Relaxed structures: ScZrTaO6

In ScZrTaO6, every Sc atom was replaced by Y, La or Lu. Each began in the structure of ScZrTaO6, and the atoms and the lattice relaxed within its symmetry.

YZrTaO6 (P42nm), relaxed in PBEsol:
{"group": "P4_2nm", "cell": {"a": 4.883, "c": 9.748}, "sites": [["O", "4c", 0.1813, 0.1813, 0.508], ["O", "4c", 0.1973, 0.1973, 0.8158], ["O", "4c", 0.2103, 0.2103, 0.1786], ["Ta", "2a", 0, 0, 0.6676], ["Y", "2a", 0, 0, 0.0005], ["Zr", "2a", 0, 0, 0.3342]]}

YZrTaO6 (P42nm), relaxed in r2SCAN+rVV10:
{"group": "P4_2nm", "cell": {"a": 4.884, "c": 9.782}, "sites": [["O", "4c", 0.1809, 0.1809, 0.5083], ["O", "4c", 0.1973, 0.1973, 0.8155], ["O", "4c", 0.2109, 0.2109, 0.1786], ["Ta", "2a", 0, 0, 0.6677], ["Y", "2a", 0, 0, 0.0005], ["Zr", "2a", 0, 0, 0.3342]]}

LaZrTaO6 (P42nm), relaxed in PBEsol:
{"group": "P4_2nm", "cell": {"a": 4.974, "c": 10.011}, "sites": [["La", "2a", 0, 0, 0.0008], ["O", "4c", 0.1725, 0.1725, 0.5075], ["O", "4c", 0.2032, 0.2032, 0.8058], ["O", "4c", 0.217, 0.217, 0.1887], ["Ta", "2a", 0, 0, 0.6681], ["Zr", "2a", 0, 0, 0.3343]]}

LaZrTaO6 (P42nm), relaxed in r2SCAN+rVV10:
{"group": "P4_2nm", "cell": {"a": 4.979, "c": 10.047}, "sites": [["La", "2a", 0, 0, 0.0009], ["O", "4c", 0.1719, 0.1719, 0.5078], ["O", "4c", 0.2035, 0.2035, 0.8052], ["O", "4c", 0.2179, 0.2179, 0.189], ["Ta", "2a", 0, 0, 0.6683], ["Zr", "2a", 0, 0, 0.3341]]}

LuZrTaO6 (P42nm), relaxed in PBEsol:
{"group": "P4_2nm", "cell": {"a": 4.859, "c": 9.657}, "sites": [["Lu", "2a", 0, 0, 0.0005], ["O", "4c", 0.1842, 0.1842, 0.5082], ["O", "4c", 0.1961, 0.1961, 0.8189], ["O", "4c", 0.2088, 0.2088, 0.1754], ["Ta", "2a", 0, 0, 0.6675], ["Zr", "2a", 0, 0, 0.3341]]}

LuZrTaO6 (P42nm), relaxed in r2SCAN+rVV10:
{"group": "P4_2nm", "cell": {"a": 4.855, "c": 9.685}, "sites": [["Lu", "2a", 0, 0, 0.0006], ["O", "4c", 0.1842, 0.1842, 0.5085], ["O", "4c", 0.1958, 0.1958, 0.8188], ["O", "4c", 0.2092, 0.2092, 0.1751], ["Ta", "2a", 0, 0, 0.6675], ["Zr", "2a", 0, 0, 0.3341]]}

YZrTaO6 (P42nm), held on the lattice of ScZrTaO6, relaxed in r2SCAN:
{"group": "P4_2nm", "cell": {"a": 4.799, "c": 9.518}, "sites": [["O", "4c", 0.1834, 0.1834, 0.5077], ["O", "4c", 0.1986, 0.1986, 0.817], ["O", "4c", 0.211, 0.211, 0.1776], ["Ta", "2a", 0, 0, 0.6674], ["Y", "2a", 0, 0, 0.0005], ["Zr", "2a", 0, 0, 0.3345]]}

YZrTaO6 (P42nm), held on the lattice of ScZrTaO6, relaxed in PBEsol:
{"group": "P4_2nm", "cell": {"a": 4.788, "c": 9.477}, "sites": [["O", "4c", 0.1841, 0.1841, 0.5074], ["O", "4c", 0.1987, 0.1987, 0.8175], ["O", "4c", 0.2104, 0.2104, 0.1775], ["Ta", "2a", 0, 0, 0.6673], ["Y", "2a", 0, 0, 0.0004], ["Zr", "2a", 0, 0, 0.3347]]}

YZrTaO6 (P42nm), held on the lattice of ScZrTaO6, relaxed in r2SCAN+rVV10:
{"group": "P4_2nm", "cell": {"a": 4.786, "c": 9.508}, "sites": [["O", "4c", 0.1837, 0.1837, 0.5077], ["O", "4c", 0.1986, 0.1986, 0.8171], ["O", "4c", 0.2109, 0.2109, 0.1775], ["Ta", "2a", 0, 0, 0.6674], ["Y", "2a", 0, 0, 0.0005], ["Zr", "2a", 0, 0, 0.3346]]}
